Relaxed structures: Sn5Ge

Biaxial strain was applied to Sn5Ge in the (010) plane. Positive strain is tensile. Indices refer to the conventional cell of the ordered crystal (P1). On the cubic axes of the simpler crystal in which Ge and Sn aren't told apart, (010) is of the type {511}. The atoms and the rest of the lattice relaxed, so that the only stress is the imposed one.

Sn5Ge (Cm), relaxed in PBEsol:
{"group": "Cm", "cell": {"a": 23.468, "b": 4.537, "c": 7.847, "beta": 109.5}, "sites": [["Ge", "2a", 0.2928, 0, 0.9624], ["Ge", "2a", 0.4566, 0.5, 0.2855], ["Sn", "2a", 0.0781, 0, 0.4114], ["Sn", "2a", 0.0822, 0.5, 0.9157], ["Sn", "2a", 0.125, 0, 0.1257], ["Sn", "2a", 0.1256, 0.5, 0.6244], ["Sn", "2a", 0.2517, 0, 0.2416], ["Sn", "2a", 0.2549, 0.5, 0.7669], ["Sn", "2a", 0.293, 0.5, 0.4585], ["Sn", "2a", 0.4145, 0, 0.0942], ["Sn", "2a", 0.4195, 0.5, 0.5716], ["Sn", "2a", 0.456, 0, 0.7921]]}

Sn5Ge (Cm), +1.2% biaxial strain in the (010) plane, relaxed in PBEsol:
12
Lattice="-4.5921 0.0033 -0.0033 -0.0033 2.6628 7.3165 -2.2987 11.8811 0.0345" pbc="T T T"
Ge -4.594 7.06 0.298
Sn -2.297 2.177 0.613
Sn -4.595 11.401 1.551
Sn -2.299 6.674 1.725
Sn -2.298 3.988 2.758
Sn -2.3 11.106 3.159
Sn -2.299 8.416 3.984
Sn -4.595 3.416 4.307
Ge -2.3 12.753 5.264
Sn -4.596 8.002 5.562
Sn -4.595 5.307 6.4
Sn -4.598 12.257 6.655

Sn5Ge (Cm), +2.4% biaxial strain in the (010) plane, relaxed in PBEsol:
12
Lattice="-4.6465 0.0034 -0.0045 -0.0015 2.7147 7.2412 -2.3259 12.022 0.0676" pbc="T T T"
Ge -4.648 7.144 0.318
Sn -2.325 2.203 0.606
Sn -4.648 11.548 1.563
Sn -2.326 6.754 1.727
Sn -2.324 4.042 2.739
Sn -2.327 11.245 3.151
Sn -2.324 8.535 3.964
Sn -4.649 3.462 4.265
Ge -2.326 12.919 5.245
Sn -4.65 8.111 5.519
Sn -4.647 5.393 6.338
Sn -4.651 12.416 6.615

Sn5Ge (Cm), +3.6% biaxial strain in the (010) plane, relaxed in PBEsol:
12
Lattice="-4.701 0.0034 -0.0058 0.0005 2.7696 7.1657 -2.3532 12.1629 0.1064" pbc="T T T"
Ge -4.702 7.229 0.34
Sn -2.353 2.23 0.6
Sn -4.701 11.695 1.581
Sn -2.353 6.836 1.731
Sn -2.35 4.098 2.721
Sn -2.354 11.385 3.148
Sn -2.35 8.655 3.948
Sn -4.703 3.51 4.225
Ge -2.351 13.086 5.229
Sn -4.703 8.223 5.479
Sn -4.7 5.48 6.279
Sn -4.704 12.577 6.579

Sn5Ge (Cm), +3.6% biaxial strain in the (010) plane, other dimensions held, relaxed in PBEsol:
12
Lattice="-4.701 0.0034 -0.0019 -0.0058 2.7113 7.3982 -2.3532 12.1628 0.0129" pbc="T T T"
Ge -4.702 7.231 0.289
Sn -2.352 2.225 0.612
Sn -4.704 11.682 1.554
Sn -2.354 6.823 1.736
Sn -2.353 4.073 2.786
Sn -2.356 11.353 3.17
Sn -2.355 8.613 4.023
Sn -4.705 3.486 4.349
Ge -2.356 13.045 5.297
Sn -4.707 8.178 5.612
Sn -4.706 5.424 6.472
Sn -4.709 12.536 6.713
